Relaxed structures: Au3In4Sn2

In Au3In4Sn2, every In atom was replaced by Pd or Sb. Each began in the structure of Au3In4Sn2, and the atoms and the lattice relaxed within its symmetry.

Au3In4Sn2 (P-3m1), relaxed in PBEsol (VASP):
{"group": "P-3m1", "cell": {"a": 4.633, "c": 11.505}, "sites": [["Au", "1a", 0, 0, 0], ["Au", "2d", "1/3", "2/3", 0.6638], ["In", "2c", 0, 0, 0.2546], ["In", "2d", "1/3", "2/3", 0.4181], ["Sn", "2d", "1/3", "2/3", 0.9116]]}

Au3In4Sn2 (P-3m1), relaxed in SCAN (VASP):
{"group": "P-3m1", "cell": {"a": 4.582, "c": 11.517}, "sites": [["Au", "1a", 0, 0, 0], ["Au", "2d", "1/3", "2/3", 0.664], ["In", "2c", 0, 0, 0.2544], ["In", "2d", "1/3", "2/3", 0.4198], ["Sn", "2d", "1/3", "2/3", 0.9092]]}

Au3Pd4Sn2 (P-3m1), unstable to distortion according to a learned potential, relaxed in SCAN (VASP):
{"group": "P-3m1", "cell": {"a": 4.085, "c": 12.315}, "sites": [["Au", "1a", 0, 0, 0], ["Au", "2d", "1/3", "2/3", 0.6564], ["Pd", "2c", 0, 0, 0.2266], ["Pd", "2d", "1/3", "2/3", 0.4393], ["Sn", "2d", "1/3", "2/3", 0.8742]]}

Au3Pd4Sn2 (P-3m1), held on the lattice of Au3In4Sn2, relaxed in PBEsol (VASP):
{"group": "P-3m1", "cell": {"a": 4.633, "c": 11.505}, "sites": [["Au", "1a", 0, 0, 0], ["Au", "2d", "1/3", "2/3", 0.5558], ["Pd", "2c", 0, 0, 0.2314], ["Pd", "2d", "1/3", "2/3", 0.3189], ["Sn", "2d", "1/3", "2/3", 0.7932]]}

Au3Pd4Sn2 (P-3m1), held on the lattice of Au3In4Sn2, relaxed in SCAN (VASP):
{"group": "P-3m1", "cell": {"a": 4.581, "c": 11.517}, "sites": [["Au", "1a", 0, 0, 0], ["Au", "2d", "1/3", "2/3", 0.5576], ["Pd", "2c", 0, 0, 0.2286], ["Pd", "2d", "1/3", "2/3", 0.3211], ["Sn", "2d", "1/3", "2/3", 0.7929]]}
